Relaxed structures: Cd3S2Te

In Cd3S2Te, every Cd atom was replaced by Mg, Mn, Zn or Hg. Each began in the structure of Cd3S2Te, and the atoms and the lattice relaxed within its symmetry.

Mn3S2Te (P3m1), held on the lattice of Cd3S2Te, spin-polarized, relaxed in PBE:
{"group": "P3m1", "cell": {"a": 4.346, "c": 10.708}, "sites": [["Mn", "1a", 0, 0, 0.0285], ["Mn", "1b", "1/3", "2/3", 0.6406], ["Mn", "1c", "2/3", "1/3", 0.3341], ["S", "1a", 0, 0, 0.2624], ["S", "1c", "2/3", "1/3", 0.5706], ["Te", "1b", "1/3", "2/3", 0.9138]]}
